Relaxed structures from a DFT study of interstitial F in C (Fd-3m)

They can include metastable forms and reference structures, such as a clean host or a free molecule. Learned potentials proposed many of the starting structures, and made any amorphous part.

A periodic cell (C128F, charge -1), relaxed in r2SCAN with forces of up to 0.11 eV/Å left:
129
Lattice="7.1195 -7.1195 0 7.1195 0 7.1195 0 -7.1195 7.1195" pbc="T T T"
C 6.682 -5.784 1.345
C 4.896 -3.998 1.345
C 3.118 -2.226 1.335
C 1.335 -0.443 1.334
C 7.562 -8.455 2.225
C 5.785 -6.676 2.229
C 4.003 -4.894 2.229
C 2.224 -3.116 2.226
C 6.674 -7.564 3.116
C 4.896 -5.785 3.116
C 8.445 -5.786 3.108
C 3.116 -4.007 3.116
C 6.675 -4.006 3.116
C 1.335 -2.226 3.118
C 4.896 -2.236 3.108
C 3.074 -0.488 3.073
C 7.574 -10.224 3.999
C 5.785 -8.45 4.004
C 9.332 -8.466 3.998
C 4.005 -6.674 4.005
C 7.559 -6.676 4.004
C 2.228 -4.894 4.004
C 5.783 -4.896 4.005
C 4.002 -3.12 4.003
C 6.682 -9.334 4.895
C 4.895 -7.563 4.895
C 8.445 -7.571 4.894
C 3.117 -5.785 4.895
C 6.674 -5.785 4.895
C 10.115 -5.785 4.895
C 1.347 -3.999 4.896
C 4.895 -4.007 4.895
C 8.445 -3.998 4.895
C 3.109 -2.236 4.894
C 6.682 -2.235 4.895
C 4.895 -0.566 4.893
C 7.597 -12.011 5.788
C 5.787 -10.201 5.788
C 9.345 -10.235 5.782
C 4.002 -8.45 5.786
C 7.563 -8.453 5.782
C 11.12 -8.487 5.787
C 2.228 -6.676 5.786
C 5.783 -6.675 5.784
C 9.311 -6.678 5.787
C 4.005 -4.896 5.784
C 7.559 -4.894 5.786
C 5.785 -3.12 5.786
C 6.673 -11.126 6.673
C 4.896 -9.334 6.682
C 8.456 -9.344 6.674
C 3.116 -7.564 6.673
C 6.675 -7.564 6.674
C 10.238 -7.562 6.671
C 1.346 -5.784 6.681
C 4.895 -5.785 6.673
C 8.445 -5.785 6.682
C 3.117 -4.006 6.674
C 6.674 -4.006 6.674
C 10.196 -3.964 6.716
C 4.895 -2.236 6.681
C 8.454 -2.225 6.672
C 6.713 -0.481 6.712
C 12.017 -5.783 6.789
C 7.573 -13.801 7.575
C 5.787 -12.011 7.597
C 9.345 -12.017 7.564
C 3.998 -10.223 7.576
C 7.563 -10.236 7.564
C 11.126 -10.235 7.564
C 2.224 -8.454 7.564
C 5.781 -8.454 7.564
C 9.345 -8.453 7.562
C 12.909 -8.465 7.574
C 4.002 -6.677 7.56
C 7.563 -6.672 7.564
C 11.121 -6.677 7.595
C 5.785 -4.894 7.56
C 9.333 -4.888 7.576
C 7.562 -3.116 7.565
C 4.895 -7.572 8.444
C 3.109 -5.786 8.444
C 6.682 -5.785 8.445
C 4.896 -3.999 8.445
C 8.456 -11.126 8.455
C 6.675 -9.344 8.455
C 10.237 -9.345 8.454
C 8.456 -7.564 8.455
C 12.015 -7.571 8.464
C 10.229 -5.785 8.464
C 8.455 -4.008 8.456
C 6.672 -2.225 8.455
C 9.332 -13.802 9.333
C 7.563 -12.017 9.346
C 11.12 -12.013 9.312
C 5.781 -10.236 9.345
C 9.346 -10.237 9.347
C 12.91 -10.225 9.335
C 3.997 -8.467 9.333
C 7.562 -8.453 9.346
C 11.127 -8.454 9.345
C 5.786 -6.678 9.311
C 9.345 -6.672 9.345
C 7.573 -4.889 9.335
C 4.894 -5.787 10.113
C 10.238 -11.129 10.238
C 8.456 -9.345 10.236
C 12.015 -9.335 10.228
C 6.672 -7.562 10.237
C 10.236 -7.565 10.235
C 8.465 -5.785 10.229
C 6.713 -3.968 10.199
C 11.05 -13.87 11.049
C 9.311 -12.012 11.122
C 12.972 -11.946 11.059
C 7.563 -10.236 11.128
C 11.121 -10.204 11.122
C 5.786 -8.489 11.121
C 9.344 -8.454 11.127
C 7.595 -6.677 11.122
F 12 -12.91 12.006
C 12.016 -11.008 12.017
C 10.229 -9.335 12.014
C 8.465 -7.571 12.014
C 6.792 -5.783 12.015
C 9.333 -10.223 12.911
C 7.573 -8.465 12.911
C 12.972 -13.86 12.973
C 11.053 -11.942 12.977

A periodic cell (C128F, charge -1), relaxed in r2SCAN with forces of up to 0.18 eV/Å left:
129
Lattice="7.1195 -7.1195 0 7.1195 0 7.1195 0 -7.1195 7.1195" pbc="T T T"
C 6.688 -5.775 1.337
C 4.919 -4.001 1.333
C 1.344 -0.437 1.34
C 3.117 -2.229 1.353
C 7.578 -8.454 2.237
C 5.806 -6.668 2.228
C 4.055 -4.88 2.199
C 2.237 -3.136 2.265
C 6.687 -7.561 3.121
C 4.925 -5.784 3.113
C 8.466 -5.778 3.121
C 3.243 -3.975 3.1
C 6.692 -3.998 3.119
C 1.341 -2.228 3.149
C 4.924 -2.206 3.125
C 3.121 -0.441 3.124
C 9.352 -8.451 4.016
C 5.779 -8.435 4.017
C 4.054 -6.696 4.02
C 7.575 -6.669 4.011
F 1.394 -4.909 3.989
C 5.809 -4.888 4.008
C 4.064 -3.075 3.997
C 7.518 -10.165 4.069
C 2.715 -4.787 4.11
C 6.639 -9.297 4.905
C 4.917 -7.564 4.897
C 8.463 -7.556 4.904
C 3.242 -5.795 4.924
C 6.692 -5.777 4.9
C 10.242 -5.78 4.903
C 4.936 -3.992 4.905
C 8.465 -3.995 4.9
C 3.13 -2.217 4.898
C 6.69 -2.213 4.9
C 4.902 -0.439 4.9
C 8.243 -10.85 5.166
C 5.765 -10.214 5.803
C 9.343 -10.197 5.817
C 4.005 -8.44 5.789
C 7.563 -8.433 5.8
C 11.131 -8.445 5.791
C 5.799 -6.666 5.792
C 9.35 -6.669 5.792
C 2.236 -6.633 5.759
C 4.064 -4.899 5.822
C 7.577 -4.887 5.791
C 5.807 -3.104 5.793
C 7.519 -11.949 5.852
C 6.64 -11.111 6.718
C 4.886 -9.33 6.686
C 8.465 -9.306 6.711
C 6.681 -7.555 6.676
C 10.243 -7.556 6.682
C 3.113 -7.545 6.67
C 4.924 -5.772 6.691
C 8.463 -5.781 6.68
C 12.02 -5.776 6.683
C 1.343 -5.748 6.669
C 3.128 -3.999 6.678
C 6.69 -3.997 6.683
C 10.241 -3.997 6.683
C 4.909 -2.216 6.681
C 8.465 -2.215 6.683
C 6.688 -0.432 6.676
C 7.578 -13.778 7.562
C 5.781 -12 7.58
C 9.353 -11.999 7.567
C 4.008 -10.229 7.577
C 7.563 -10.218 7.584
C 11.131 -10.227 7.569
C 2.231 -8.446 7.572
C 5.784 -8.445 7.57
C 9.346 -8.443 7.573
C 12.918 -8.447 7.571
C 4.008 -6.663 7.564
C 7.561 -6.675 7.556
C 11.134 -6.668 7.571
C 5.782 -4.891 7.56
C 9.354 -4.892 7.571
C 7.579 -3.113 7.579
C 8.467 -7.58 8.434
C 6.639 -5.78 8.42
C 8.464 -11.111 8.462
C 6.682 -9.339 8.461
C 10.244 -9.335 8.458
C 4.886 -7.561 8.455
C 12.029 -7.558 8.461
C 3.12 -5.775 8.457
C 10.249 -5.774 8.459
C 4.9 -3.998 8.459
C 8.463 -4.025 8.472
C 6.689 -2.222 8.466
C 7.578 -12.007 9.348
C 11.126 -12.007 9.349
C 9.353 -10.224 9.35
C 7.562 -8.459 9.34
C 11.13 -8.448 9.35
C 5.768 -6.679 9.339
C 9.352 -6.69 9.327
C 7.517 -4.943 9.281
C 9.353 -13.788 9.35
C 5.8 -10.225 9.35
C 12.91 -10.231 9.353
C 4.009 -8.451 9.354
C 8.259 -6.032 9.983
C 10.241 -11.116 10.24
C 8.463 -9.336 10.235
C 12.021 -9.334 10.24
C 6.641 -7.596 10.237
C 10.249 -7.556 10.243
C 4.896 -5.779 10.236
C 6.673 -4.002 10.243
C 11.129 -13.788 11.13
C 9.353 -12.008 11.132
C 12.903 -12.006 11.129
C 7.577 -10.224 11.128
C 11.128 -10.224 11.13
C 5.784 -8.456 11.124
C 9.353 -8.445 11.123
C 7.517 -6.733 11.074
C 12.015 -11.113 12.022
C 10.24 -9.333 12.019
C 8.461 -7.546 11.992
C 6.673 -5.773 12.013
C 12.91 -13.782 12.906
C 11.128 -12.006 12.91
C 9.351 -10.225 12.911
C 7.578 -8.438 12.905

A periodic cell (C280F, charge -1), relaxed in r2SCAN with forces of up to 0.12 eV/Å left:
281
Lattice="0 -7.1195 10.6792 -7.1195 -10.6792 0 10.6792 0 -7.1195" pbc="T T T"
C 4.01 -10.232 -6.678
C 9.346 -1.331 -6.675
C 3.117 -9.343 -5.787
C 4.893 -7.56 -5.781
C 6.675 -5.764 -5.768
C 8.453 -3.992 -5.776
C 8.454 -0.442 -5.782
C 2.228 -10.231 -4.894
C 4.005 -8.451 -4.894
C 5.783 -6.667 -4.889
C 7.559 -4.878 -4.883
C 5.774 -3.104 -4.892
C 9.344 -3.106 -4.89
C 7.563 -1.328 -4.888
C 3.116 -11.121 -4.003
C 1.344 -9.337 -4
C 4.893 -9.343 -4.004
C 3.117 -7.561 -4.003
C 6.67 -7.56 -4.003
C 4.891 -5.78 -4.005
C 6.668 -3.991 -4
C 4.867 -2.209 -4.014
C 8.453 -2.218 -4
C 6.679 -0.433 -3.994
C 2.227 -12.011 -3.111
C 0.46 -10.222 -3.103
C 4.006 -10.233 -3.113
C 5.782 -8.453 -3.114
C 2.232 -8.447 -3.109
C 4.005 -6.67 -3.113
C 7.558 -6.671 -3.115
C 0.471 -6.648 -3.108
C 2.228 -4.891 -3.118
C 5.78 -4.887 -3.115
C 3.998 -3.109 -3.125
C 7.558 -3.103 -3.11
C 5.78 -1.301 -3.107
C 3.101 -2.213 -2.26
C 3.116 -12.906 -2.224
C 1.343 -11.119 -2.218
C 4.893 -11.127 -2.224
C -0.397 -9.312 -2.194
C 3.119 -9.341 -2.221
C 4.894 -7.561 -2.224
C 1.352 -7.548 -2.215
C -0.435 -5.767 -2.216
C 3.117 -5.777 -2.224
C 6.67 -5.78 -2.226
C 1.327 -4.006 -2.229
C 4.889 -3.997 -2.23
C 8.448 -3.998 -2.225
C 6.668 -2.209 -2.222
C -2.13 -11.063 -2.133
C 2.225 -13.798 -1.336
C 0.452 -12.008 -1.327
C 4.005 -12.018 -1.334
C -1.261 -10.206 -1.26
C 2.232 -10.231 -1.329
C 5.782 -10.237 -1.335
C 4.007 -8.452 -1.332
C 7.558 -8.457 -1.338
C 0.474 -8.435 -1.315
C 2.235 -6.665 -1.328
C 5.783 -6.671 -1.335
C -1.316 -6.64 -1.313
C 0.451 -4.885 -1.328
C 4.005 -4.888 -1.336
C 7.56 -4.892 -1.336
C 2.225 -3.103 -1.346
C 5.78 -3.106 -1.339
C 4.009 -1.3 -1.345
C -3.084 -8.349 -1.23
C 3.118 -14.695 -0.451
C 3.112 -3.997 -0.451
C 1.339 -2.216 -0.452
C 4.893 -2.213 -0.453
C 1.338 -12.908 -0.447
C 4.896 -12.91 -0.445
C -3.995 -11.11 -0.442
C -0.407 -11.113 -0.408
C 3.118 -11.127 -0.444
C -2.196 -9.309 -0.393
C 1.351 -9.338 -0.431
C 4.894 -9.346 -0.445
C 3.12 -7.56 -0.44
C 6.67 -7.566 -0.447
C -3.996 -7.506 -0.391
C -0.432 -7.547 -0.43
C -2.22 -5.76 -0.428
C 1.339 -5.778 -0.439
C 4.894 -5.781 -0.445
C 8.451 -5.788 -0.45
C -0.443 -3.994 -0.441
C 6.671 -4.001 -0.448
C 0.444 -13.797 0.443
C 4.007 -13.806 0.438
C -1.331 -12.009 0.45
C 2.228 -12.024 0.442
C 5.783 -12.016 0.446
C 4.006 -10.238 0.444
C 5.783 -8.455 0.445
C 4.006 -6.672 0.447
C 7.561 -6.677 0.442
C 2.227 -4.888 0.445
C 5.783 -4.893 0.444
C 9.345 -4.902 0.439
C 0.448 -3.105 0.445
C 4.003 -3.108 0.44
C 2.229 -1.328 0.441
C -3.106 -10.222 0.459
C 0.467 -10.234 0.465
C 2.234 -8.452 0.451
C -4.891 -8.441 0.456
C -1.32 -8.435 0.472
C 0.451 -6.665 0.453
C -3.116 -6.638 0.476
C -1.333 -4.878 0.454
C 1.334 -14.692 1.33
C -4.006 -12.902 1.333
C -0.447 -12.909 1.334
C 3.117 -12.921 1.323
C -5.783 -11.121 1.333
C -2.223 -11.122 1.341
C 1.344 -11.133 1.336
C 4.893 -11.129 1.333
C 3.116 -9.351 1.335
C -4.005 -9.337 1.342
C -0.438 -9.34 1.343
C 6.673 -9.346 1.334
C 1.334 -7.563 1.336
C 4.892 -7.566 1.336
C 8.451 -7.568 1.333
C -2.23 -7.546 1.345
C -0.447 -5.775 1.338
C 3.112 -5.783 1.335
C 6.671 -5.788 1.334
C 10.237 -5.793 1.327
C 1.335 -3.997 1.333
C 4.891 -4.004 1.333
C -0.444 -2.218 1.336
C 4.01 -15.579 2.219
C -1.338 -13.799 2.224
C 2.223 -13.806 2.216
C -6.673 -12.011 2.226
C -3.117 -12.016 2.226
C 0.445 -12.023 2.221
C 4.001 -12.032 2.21
C 2.225 -10.253 2.213
C -4.896 -10.232 2.225
C -1.336 -10.235 2.226
C 5.784 -10.234 2.223
C 0.437 -8.458 2.218
C 4.002 -8.46 2.222
C 7.56 -8.454 2.227
C -3.119 -8.449 2.228
C -1.35 -6.668 2.22
C 2.221 -6.675 2.221
C 5.781 -6.677 2.227
C 9.345 -6.678 2.221
C 0.445 -4.888 2.223
C 4.001 -4.896 2.226
C 7.561 -4.9 2.223
C 2.224 -3.114 2.226
C 1.332 -16.467 3.114
C -0.451 -14.693 3.115
C 3.116 -14.69 3.109
C -5.786 -12.905 3.116
C -2.229 -12.911 3.116
C 1.331 -12.919 3.107
C 4.893 -12.904 3.114
C 3.115 -11.156 3.087
C -4.009 -11.126 3.114
C -0.451 -11.134 3.109
C 6.673 -11.118 3.12
C 1.322 -9.363 3.086
C 4.887 -9.356 3.11
C -2.236 -9.347 3.111
C 8.451 -9.34 3.119
C -0.478 -7.563 3.087
C 3.102 -7.577 3.102
C 6.667 -7.566 3.12
C -2.232 -5.775 3.117
C 1.321 -5.788 3.107
C 4.886 -5.792 3.119
C -0.447 -4.001 3.117
C 3.111 -4.011 3.119
C 0.384 -6.676 3.947
C -1.342 -15.582 4.011
C 2.225 -15.576 4.002
C -3.118 -13.802 4.01
C 0.44 -13.804 4
C 4.003 -13.798 4.002
C -4.897 -12.017 4.005
C -1.341 -12.023 4.002
C 2.218 -12.036 3.989
C 5.784 -12.011 4.01
C 0.432 -10.251 3.991
C 4.001 -10.291 3.952
C -3.123 -10.238 4.002
C 7.561 -10.226 4.011
C -1.355 -8.461 3.991
C 2.193 -8.485 3.951
C 5.773 -8.454 4.014
C 3.993 -6.686 4.007
C 7.561 -6.675 4.01
C -1.342 -4.889 4.006
C 2.222 -4.907 4.011
C 0.445 -3.116 4.007
C 3.087 -9.415 4.824
C 1.242 -7.593 4.801
C -0.451 -16.463 4.906
C -2.229 -14.696 4.906
C 1.337 -14.686 4.893
C -4.009 -12.911 4.897
C -0.452 -12.915 4.891
C 3.113 -12.91 4.889
C 1.32 -11.159 4.877
C -2.238 -11.134 4.891
C 4.888 -11.128 4.886
C -0.48 -9.364 4.877
C -4.011 -9.346 4.894
C 6.667 -9.338 4.901
C -2.235 -7.566 4.889
C 4.865 -7.573 4.91
C -0.458 -5.789 4.881
C 3.096 -5.823 4.902
C 1.335 -4.014 4.898
C 0.391 -8.489 5.75
C 3.95 -8.546 5.696
C 2.11 -6.759 5.663
C -3.11 -15.585 5.82
C 0.453 -15.567 5.791
C -4.893 -13.802 5.788
C -1.334 -13.794 5.79
C 2.227 -13.794 5.784
C -3.121 -12.021 5.784
C 0.432 -12.03 5.777
C 4.001 -12.017 5.779
C -1.356 -10.251 5.776
C 2.195 -10.292 5.754
C -1.344 -6.679 5.777
C 5.781 -6.664 5.82
C 0.45 -4.911 5.782
C 2.658 -8.049 6.199
C 1.251 -9.43 6.647
C -2.111 -16.355 6.745
C -3.999 -14.686 6.689
C -0.403 -14.64 6.687
C -2.233 -12.909 6.68
C 1.343 -12.896 6.675
C -0.477 -11.154 6.672
C -4.009 -11.128 6.675
C 3.106 -11.133 6.662
C -2.234 -9.351 6.67
C -0.461 -7.579 6.66
C 1.341 -5.822 6.659
F 3.415 -6.95 7.168
C 2.125 -8.565 7.49
C -4.861 -15.576 7.582
C -1.251 -15.488 7.595
C -3.111 -13.785 7.577
C -1.349 -12.024 7.565
C 0.388 -10.29 7.561
C -3.119 -10.236 7.564
C -1.343 -8.461 7.559
C 0.445 -6.687 7.551
C -2.808 -17.036 7.879
C -0.455 -9.353 8.448
C 1.349 -7.574 8.417
C -5.776 -14.69 8.454
C -2.195 -14.628 8.491
C -4.005 -12.897 8.462
C -2.229 -11.122 8.457
C -3.92 -16.319 8.601
C -4.855 -17.334 9.345
C -1.338 -10.229 9.348
C 0.454 -8.45 9.331
C -4.892 -13.784 9.354
C -3.115 -12.004 9.352
C -5.774 -16.459 10.23
C -0.44 -7.563 10.228

A periodic cell (C280F, charge +1), relaxed in r2SCAN:
281
Lattice="0 -7.1195 10.6792 -7.1195 -10.6792 0 10.6792 0 -7.1195" pbc="T T T"
C 9.229 -1.472 -6.751
C 4.31 -9.954 -6.396
C 4.922 -7.515 -5.751
C 6.682 -5.77 -5.777
C 8.447 -4.007 -5.789
C 8.452 -0.457 -5.818
C 3.2 -9.191 -5.632
C 2.259 -10.214 -4.882
C 5.802 -6.644 -4.876
C 7.568 -4.887 -4.89
C 5.779 -3.111 -4.892
C 9.342 -3.109 -4.903
C 7.566 -1.334 -4.904
C 4.04 -8.35 -4.791
C 3.123 -11.111 -3.999
C 1.342 -9.339 -4.003
C 4.922 -9.311 -3.955
C 3.122 -7.511 -3.952
C 6.686 -7.549 -3.991
C 4.898 -5.762 -3.99
C 6.676 -3.994 -4.003
C 4.891 -2.22 -4.002
C 8.457 -2.217 -4.011
C 6.677 -0.443 -4.01
C 2.228 -12.009 -3.116
C 0.449 -10.233 -3.116
C 4.014 -10.223 -3.1
C 2.227 -8.441 -3.102
C 5.8 -8.437 -3.088
C 0.445 -6.677 -3.115
C 7.569 -6.664 -3.109
C 4.004 -6.638 -3.084
C 2.223 -4.888 -3.109
C 5.786 -4.878 -3.108
C 4.002 -3.107 -3.11
C 7.567 -3.106 -3.117
C 5.786 -1.331 -3.116
C 3.115 -12.902 -2.226
C -2.223 -11.12 -2.224
C 1.337 -11.121 -2.225
C 4.896 -11.124 -2.219
C -0.442 -9.343 -2.225
C 3.114 -9.338 -2.217
C 1.333 -7.56 -2.218
C 4.89 -7.548 -2.213
C -0.448 -5.791 -2.229
C 3.113 -5.763 -2.206
C 6.672 -5.775 -2.223
C 1.329 -4.004 -2.226
C 4.894 -3.992 -2.218
C 8.454 -3.998 -2.227
C 3.111 -2.217 -2.22
C 6.676 -2.219 -2.225
C 2.224 -13.794 -1.335
C 0.447 -12.012 -1.335
C 4.003 -12.016 -1.333
C -1.331 -10.232 -1.334
C 2.224 -10.233 -1.333
C 5.782 -10.236 -1.332
C 0.445 -8.453 -1.332
C 7.558 -8.456 -1.341
C -3.108 -8.45 -1.33
C 4 -8.449 -1.33
C -1.334 -6.676 -1.336
C 2.222 -6.667 -1.328
C 5.772 -6.665 -1.338
C 0.442 -4.899 -1.339
C 4.001 -4.878 -1.324
C 7.562 -4.888 -1.337
C 2.22 -3.107 -1.332
C 5.785 -3.107 -1.332
C 4.008 -1.329 -1.331
C 6.646 -7.565 -0.466
C 8.443 -5.787 -0.454
C -0.453 -4.014 -0.455
C 3.112 -14.689 -0.444
C 1.335 -12.905 -0.444
C 4.89 -12.912 -0.444
C -3.994 -11.116 -0.438
C -0.442 -11.122 -0.444
C 3.11 -11.127 -0.444
C -2.217 -9.339 -0.442
C 1.334 -9.343 -0.443
C 4.883 -9.347 -0.447
C -0.443 -7.563 -0.443
C 3.11 -7.56 -0.441
C -3.976 -7.536 -0.436
C -2.221 -5.782 -0.446
C 1.332 -5.781 -0.443
C 4.888 -5.776 -0.441
C 3.11 -3.993 -0.438
C 6.673 -4.001 -0.443
C 1.318 -2.22 -0.443
C 4.896 -2.218 -0.441
C 0.446 -13.796 0.447
C -1.33 -12.012 0.448
C 2.223 -12.018 0.447
C 5.776 -12.023 0.443
C 0.447 -10.234 0.447
C 3.996 -10.239 0.443
C 2.222 -8.453 0.446
C 5.764 -8.46 0.434
C -1.328 -8.45 0.449
C 0.445 -6.672 0.446
C 3.998 -6.67 0.447
C 7.519 -6.682 0.404
C -1.336 -4.894 0.443
C 2.222 -4.889 0.447
C 5.779 -4.889 0.446
C 9.339 -4.903 0.445
C 0.439 -3.119 0.437
C 4.004 -3.105 0.449
C 2.232 -1.311 0.45
C 4 -13.803 0.45
C -3.1 -10.225 0.455
C -4.83 -8.391 0.474
C -3.098 -6.657 0.451
C 8.366 -7.596 1.246
C 1.336 -14.691 1.338
C -4.004 -12.895 1.339
C -0.442 -12.905 1.337
C 3.111 -12.91 1.338
C -2.216 -11.121 1.341
C 1.335 -11.126 1.336
C 4.881 -11.133 1.332
C 6.64 -9.364 1.317
C -0.44 -9.342 1.337
C 3.109 -9.346 1.334
C -2.211 -7.553 1.341
C 1.334 -7.562 1.336
C 4.883 -7.566 1.331
C -0.443 -5.78 1.335
C 3.11 -5.78 1.336
C 6.662 -5.789 1.328
C 10.222 -5.82 1.328
C 1.332 -4 1.333
C 4.892 -4.001 1.337
C -0.457 -2.228 1.299
C -5.694 -11.079 1.409
C -3.963 -9.319 1.361
C 9.233 -6.75 2.09
C -1.332 -13.797 2.225
C 2.225 -13.8 2.229
C -6.676 -11.983 2.214
C -3.106 -12.01 2.232
C 0.447 -12.017 2.226
C 3.997 -12.02 2.226
C -1.327 -10.232 2.229
C 2.222 -10.235 2.225
C 5.762 -10.248 2.218
C 0.447 -8.452 2.226
C 3.996 -8.456 2.223
C 7.511 -8.487 2.193
C -3.091 -8.438 2.241
C -1.328 -6.667 2.229
C 2.222 -6.672 2.225
C 5.773 -6.678 2.219
C 0.444 -4.889 2.223
C 4.001 -4.892 2.225
C 7.567 -4.905 2.224
C 2.222 -3.107 2.222
C 4.001 -15.587 2.253
C -4.828 -10.206 2.291
C 1.334 -16.499 3.104
C -0.442 -14.692 3.115
C 3.12 -14.682 3.127
C -5.787 -12.895 3.107
C -2.221 -12.908 3.116
C 1.336 -12.908 3.117
C 4.888 -12.907 3.119
C -3.974 -11.117 3.146
C -0.441 -11.127 3.116
C 3.11 -11.126 3.115
C 6.644 -11.149 3.11
C 8.363 -9.435 3.082
C -2.211 -9.339 3.125
C 1.334 -9.344 3.115
C 4.882 -9.349 3.112
C -0.441 -7.56 3.117
C 3.111 -7.564 3.114
C 6.657 -7.576 3.103
C -2.221 -5.777 3.118
C 1.333 -5.781 3.114
C 4.889 -5.786 3.113
C -0.446 -3.998 3.11
C 3.111 -4.002 3.114
F 3.243 -17.652 3.729
C -1.335 -15.58 4.002
C 2.259 -15.565 4.024
C -3.116 -13.796 4.003
C 0.45 -13.801 4.004
C 4.01 -13.784 4.017
C -4.892 -12.011 4.008
C -1.331 -12.02 4.004
C 2.224 -12.014 4.007
C 5.772 -12.022 4.007
C 7.517 -10.276 3.995
C -3.097 -10.232 4.021
C 0.446 -10.236 4.004
C 3.998 -10.235 4.005
C -1.329 -8.451 4.008
C 2.223 -8.454 4.004
C 5.773 -8.46 4.001
C 0.445 -6.671 4.005
C 4.001 -6.675 4.004
C 7.559 -6.687 3.993
C -1.334 -4.888 4.004
C 2.222 -4.893 4.003
C 0.443 -3.108 4
C -0.444 -16.469 4.89
C -2.226 -14.689 4.892
C 1.342 -14.685 4.9
C -4.007 -12.909 4.895
C -0.443 -12.914 4.891
C 3.115 -12.896 4.903
C -2.218 -11.132 4.897
C 1.333 -11.126 4.894
C 4.889 -11.121 4.897
C 6.662 -9.351 4.889
C -3.999 -9.341 4.904
C -0.444 -9.348 4.892
C 3.111 -9.343 4.895
C -2.225 -7.562 4.894
C 1.333 -7.564 4.893
C 4.889 -7.565 4.893
C -0.446 -5.782 4.893
C 3.111 -5.785 4.894
C 1.332 -4.004 4.892
C -3.117 -15.578 5.784
C 0.45 -15.578 5.782
C -4.898 -13.799 5.785
C -1.335 -13.803 5.78
C 2.228 -13.782 5.798
C -3.117 -12.022 5.782
C 0.443 -12.022 5.778
C 4.003 -12.004 5.792
C -1.336 -10.246 5.776
C 2.223 -10.233 5.785
C 0.443 -8.458 5.78
C 4.001 -8.453 5.786
C -1.339 -6.674 5.78
C 2.222 -6.676 5.784
C 5.784 -6.677 5.782
C 0.442 -4.895 5.784
C -2.225 -16.465 6.674
C -4.009 -14.69 6.675
C -0.444 -14.688 6.672
C -2.229 -12.917 6.669
C 1.332 -12.9 6.678
C -4.013 -11.135 6.67
C -0.45 -11.142 6.66
C 3.111 -11.117 6.68
C -2.238 -9.362 6.653
C 1.33 -9.346 6.672
C -0.454 -7.573 6.662
C 3.111 -7.563 6.676
C 1.331 -5.787 6.673
C 0.436 -10.258 7.541
C -1.363 -8.479 7.522
C -3.115 -17.354 7.567
C -4.899 -15.58 7.569
C -1.333 -15.577 7.563
C -3.119 -13.803 7.563
C -1.342 -12.031 7.553
C -3.13 -10.249 7.552
C 2.22 -8.452 7.568
C 0.438 -6.683 7.556
C -2.242 -11.152 8.436
C -0.473 -9.399 8.4
C -4.004 -16.463 8.46
C -5.79 -14.696 8.462
C -2.223 -14.687 8.453
C -4.013 -12.914 8.451
C 1.319 -7.562 8.455
C -4.896 -13.797 9.35
C -3.128 -12.03 9.339
C -1.366 -10.279 9.318
C 0.422 -8.517 9.281
C -4.888 -17.35 9.365
C -0.716 -7.863 9.934
C -5.699 -16.392 10.276
